Ta2Cr3Mn (Cmmm)

Ta2Cr3Mn was modelled from Cr5Mn (Cmmm) by replacing 40% of the Cr by Ta in an ordered pattern.

r2SCAN: meta-GGA DFT (VASP), gave the structure
PBEsol: plane-wave DFT (VASP), relaxed for itself
PET-OMat-S: machine-learned potential, relaxed for itself

Computing times, on virtual CPUs of a shared Intel Xeon server
Method | k-points | One run
r2SCAN (VASP) | 11×11×14 | not given
r2SCAN (GPAW) | 11×11×14 | 14 min on 8 CPUs
PBEsol (VASP) | 11×11×14 | not given
mBEEF (VASP) | 11×11×14 | not given
PET-OMat-S | n/a | under 1 s on 1 CPU
One run is the wall time to compute the 6-atom cell from scratch, at fixed geometry with those k-points, plus any analysis of its bands, orbitals and charges, which differs between methods.

The properties listed below are for a state with no moment on Cr or Mn. The formation energy's elemental references include antiferromagnetic fcc Mn. The density of states is a broadened average over interpolated bands, and can be 20% or more from the value at the Fermi level itself. A review of the runs doubts the formation energy from r2SCAN (VASP) and mBEEF (VASP), as a missing or small moment may come from starting with too little spin, or none.

Orthorhombic, Cmmm (No. 65), with a = 4.253 Å, b = 12.618 Å, c = 3.007 Å
Cr 2a (0, 0, 0), 4i (0, 0.3426, 0)
Ta 4j (0, 0.1636, 1/2)
Mn 2c (0, 1/2, 1/2)

Property | r2SCAN | PBEsol | PET-OMat-S
Formation energy (eV/atom) | 0.259 | 0.048 | 0.033
Volume per atom (Å³) | 13.45 | 13.21 | 14.05
Bulk modulus (GPa) | n/a | n/a | 132
Density of states within 0.4 eV of E_F (states/eV per atom) | 0.74 | 0.87 | n/a

It has no band gap in r2SCAN, and the states at the Fermi level are mainly Cr d.

At 0 K, PET-OMat-S finds no imaginary vibration in a supercell of 12 atoms. In r2SCAN it is unstable against its elements.